Relaxed structures: WAlO4

Biaxial strain was applied to WAlO4 in the (010) plane. Positive strain is tensile. The atoms and the rest of the lattice relaxed, so that the only stress is the imposed one.

WAlO4 (Cmmm), relaxed in mBEEF (VASP):
{"group": "Cmmm", "cell": {"a": 6.33, "b": 6.654, "c": 2.815}, "sites": [["Al", "2a", 0, 0, 0], ["O", "4h", 0.199, 0, 0.5], ["O", "4i", 0, 0.2861, 0], ["W", "2c", 0, 0.5, 0.5]]}

WAlO4 (Cmmm), relaxed in rSCAN (VASP):
{"group": "Cmmm", "cell": {"a": 6.327, "b": 6.627, "c": 2.823}, "sites": [["Al", "2a", 0, 0, 0], ["O", "4h", 0.1987, 0, 0.5], ["O", "4i", 0, 0.2849, 0], ["W", "2c", 0, 0.5, 0.5]]}

WAlO4 (Cmmm), +1.2% biaxial strain in the (010) plane, relaxed in r2SCAN (our DFT code):
{"group": "Cmmm", "cell": {"a": 6.409, "b": 6.592, "c": 2.861}, "sites": [["Al", "2a", 0, 0, 0], ["O", "4h", 0.2006, 0, 0.5], ["O", "4i", 0, 0.2859, 0], ["W", "2c", 0, 0.5, 0.5]]}

WAlO4 (Cmmm), +1.2% biaxial strain in the (010) plane, relaxed in PBEsol (our DFT code):
{"group": "Cmmm", "cell": {"a": 6.423, "b": 6.606, "c": 2.852}, "sites": [["Al", "2a", 0, 0, 0], ["O", "4h", 0.2009, 0, 0.5], ["O", "4i", 0, 0.2863, 0], ["W", "2c", 0, 0.5, 0.5]]}

WAlO4 (Cmmm), +1.2% biaxial strain in the (010) plane, relaxed in mBEEF (VASP):
{"group": "Cmmm", "cell": {"a": 6.405, "b": 6.608, "c": 2.85}, "sites": [["Al", "2a", 0, 0, 0], ["O", "4h", 0.2005, 0, 0.5], ["O", "4i", 0, 0.2863, 0], ["W", "2c", 0, 0.5, 0.5]]}

WAlO4 (Cmmm), +1.2% biaxial strain in the (010) plane, relaxed in rSCAN (VASP):
{"group": "Cmmm", "cell": {"a": 6.403, "b": 6.583, "c": 2.857}, "sites": [["Al", "2a", 0, 0, 0], ["O", "4h", 0.2001, 0, 0.5], ["O", "4i", 0, 0.2854, 0], ["W", "2c", 0, 0.5, 0.5]]}

WAlO4 (Cmmm), +1.2% biaxial strain in the (010) plane, relaxed in HSE06 (our DFT code):
{"group": "Cmmm", "cell": {"a": 6.396, "b": 6.586, "c": 2.853}, "sites": [["Al", "2a", 0, 0, 0], ["O", "4h", 0.2012, 0, 0.5], ["O", "4i", 0, 0.2869, 0], ["W", "2c", 0, 0.5, 0.5]]}

WAlO4 (Cmmm), +2.4% biaxial strain in the (010) plane, relaxed in r2SCAN (our DFT code):
{"group": "Cmmm", "cell": {"a": 6.485, "b": 6.548, "c": 2.895}, "sites": [["Al", "2a", 0, 0, 0], ["O", "4h", 0.2022, 0, 0.5], ["O", "4i", 0, 0.2863, 0], ["W", "2c", 0, 0.5, 0.5]]}

WAlO4 (Cmmm), +2.4% biaxial strain in the (010) plane, relaxed in PBEsol (our DFT code):
{"group": "Cmmm", "cell": {"a": 6.499, "b": 6.563, "c": 2.886}, "sites": [["Al", "2a", 0, 0, 0], ["O", "4h", 0.2025, 0, 0.5], ["O", "4i", 0, 0.2866, 0], ["W", "2c", 0, 0.5, 0.5]]}

WAlO4 (Cmmm), +2.4% biaxial strain in the (010) plane, relaxed in mBEEF (VASP):
{"group": "Cmmm", "cell": {"a": 6.481, "b": 6.562, "c": 2.883}, "sites": [["Al", "2a", 0, 0, 0], ["O", "4h", 0.2022, 0, 0.5], ["O", "4i", 0, 0.2866, 0], ["W", "2c", 0, 0.5, 0.5]]}

WAlO4 (Cmmm), +2.4% biaxial strain in the (010) plane, relaxed in rSCAN (VASP):
{"group": "Cmmm", "cell": {"a": 6.479, "b": 6.539, "c": 2.891}, "sites": [["Al", "2a", 0, 0, 0], ["O", "4h", 0.2017, 0, 0.5], ["O", "4i", 0, 0.2858, 0], ["W", "2c", 0, 0.5, 0.5]]}

WAlO4 (Cmmm), +2.4% biaxial strain in the (010) plane, relaxed in HSE06 (our DFT code):
{"group": "Cmmm", "cell": {"a": 6.472, "b": 6.542, "c": 2.887}, "sites": [["Al", "2a", 0, 0, 0], ["O", "4h", 0.2029, 0, 0.5], ["O", "4i", 0, 0.2872, 0], ["W", "2c", 0, 0.5, 0.5]]}

WAlO4 (Cmmm), +3.6% biaxial strain in the (010) plane, relaxed in r2SCAN (our DFT code):
{"group": "Cmmm", "cell": {"a": 6.504, "b": 6.561, "c": 2.929}, "sites": [["Al", "2a", 0, 0, 0], ["O", "4g", 0.2133, 0.5, 0], ["O", "4j", 0, 0.204, 0.5], ["W", "2c", 0, 0.5, 0.5]]}

WAlO4 (Cmmm), +3.6% biaxial strain in the (010) plane, relaxed in PBEsol (our DFT code):
{"group": "Cmmm", "cell": {"a": 6.52, "b": 6.576, "c": 2.919}, "sites": [["Al", "2a", 0, 0, 0], ["O", "4g", 0.213, 0.5, 0], ["O", "4j", 0, 0.2043, 0.5], ["W", "2c", 0, 0.5, 0.5]]}

WAlO4 (Cmmm), +3.6% biaxial strain in the (010) plane, relaxed in mBEEF (VASP):
{"group": "Cmmm", "cell": {"a": 6.516, "b": 6.557, "c": 2.917}, "sites": [["Al", "2a", 0, 0, 0], ["O", "4g", 0.2132, 0.5, 0], ["O", "4j", 0, 0.204, 0.5], ["W", "2c", 0, 0.5, 0.5]]}

WAlO4 (Cmmm), +3.6% biaxial strain in the (010) plane, relaxed in rSCAN (VASP):
{"group": "Cmmm", "cell": {"a": 6.495, "b": 6.555, "c": 2.925}, "sites": [["Al", "2a", 0, 0, 0], ["O", "4g", 0.2137, 0.5, 0], ["O", "4j", 0, 0.2034, 0.5], ["W", "2c", 0, 0.5, 0.5]]}

WAlO4 (Cmmm), +3.6% biaxial strain in the (010) plane, relaxed in HSE06 (our DFT code):
{"group": "Cmmm", "cell": {"a": 6.497, "b": 6.548, "c": 2.921}, "sites": [["Al", "2a", 0, 0, 0], ["O", "4g", 0.2126, 0.5, 0], ["O", "4j", 0, 0.2048, 0.5], ["W", "2c", 0, 0.5, 0.5]]}

WAlO4 (Cmmm), +3.6% biaxial strain in the (010) plane, other dimensions held, relaxed in r2SCAN (our DFT code):
{"group": "Cmmm", "cell": {"a": 6.561, "b": 6.636, "c": 2.929}, "sites": [["Al", "2a", 0, 0, 0], ["O", "4h", 0.203, 0, 0.5], ["O", "4i", 0, 0.2883, 0], ["W", "2c", 0, 0.5, 0.5]]}

WAlO4 (Cmmm), +3.6% biaxial strain in the (010) plane, other dimensions held, relaxed in PBEsol (our DFT code):
{"group": "Cmmm", "cell": {"a": 6.576, "b": 6.648, "c": 2.919}, "sites": [["Al", "2a", 0, 0, 0], ["O", "4h", 0.2033, 0, 0.5], ["O", "4i", 0, 0.2887, 0], ["W", "2c", 0, 0.5, 0.5]]}

WAlO4 (Cmmm), +3.6% biaxial strain in the (010) plane, other dimensions held, relaxed in mBEEF (VASP):
{"group": "Cmmm", "cell": {"a": 6.557, "b": 6.653, "c": 2.917}, "sites": [["Al", "2a", 0, 0, 0], ["O", "4h", 0.2028, 0, 0.5], ["O", "4i", 0, 0.2888, 0], ["W", "2c", 0, 0.5, 0.5]]}

WAlO4 (Cmmm), +3.6% biaxial strain in the (010) plane, other dimensions held, relaxed in rSCAN (VASP):
{"group": "Cmmm", "cell": {"a": 6.555, "b": 6.626, "c": 2.925}, "sites": [["Al", "2a", 0, 0, 0], ["O", "4h", 0.2025, 0, 0.5], ["O", "4i", 0, 0.2879, 0], ["W", "2c", 0, 0.5, 0.5]]}

WAlO4 (Cmmm), +3.6% biaxial strain in the (010) plane, other dimensions held, relaxed in HSE06 (our DFT code):
{"group": "Cmmm", "cell": {"a": 6.548, "b": 6.63, "c": 2.921}, "sites": [["Al", "2a", 0, 0, 0], ["O", "4h", 0.2037, 0, 0.5], ["O", "4i", 0, 0.2893, 0], ["W", "2c", 0, 0.5, 0.5]]}
